Ag2PdSn (P4/nmm)

This crystal was built from Ag2NiSn (P21/m; itself made from Ag3Sn by substitution) by replacing Ni by Pd.

PBEsol: plane-wave DFT (VASP), gave the structure
PET-OMat-S: machine-learned potential, relaxed for itself

Computing times, on virtual CPUs of a shared server
Method | k-points | One run
PBEsol (VASP) | 8×8×5 | 2.5 min on 2 CPUs
r2SCAN (VASP) | 8×8×5 | 8.1 min on 8 CPUs
PET-OMat-S | n/a | under 1 s on 1 CPU
One run is the wall time to compute the 8-atom cell from scratch, at fixed geometry with those k-points, plus any analysis of its bands, orbitals and charges, which differs between methods.

The density of states is a broadened average over interpolated bands, and can be 20% or more from the value at the Fermi level itself.

The crystal is tetragonal, P4/nmm (No. 129, origin choice 1), with a = 4.334 Å, c = 7.371 Å. Its sites are Pd 2a (0, 0, 0); Ag 2c (0, 1/2, 0.248), 2b (0, 0, 1/2); Sn 2c (1/2, 0, 0.226).

Property | PBEsol | PET-OMat-S
Formation energy (eV/atom) | −0.215 | −0.198
Volume per atom (Å³) | 17.31 | 18.43
Bulk modulus (GPa) | n/a | 86
Density of states at E_F (states/eV per atom) | 0.36 | n/a

It has no band gap in PBEsol.

At 0 K, PET-OMat-S finds a vibration that is very soft or unstable.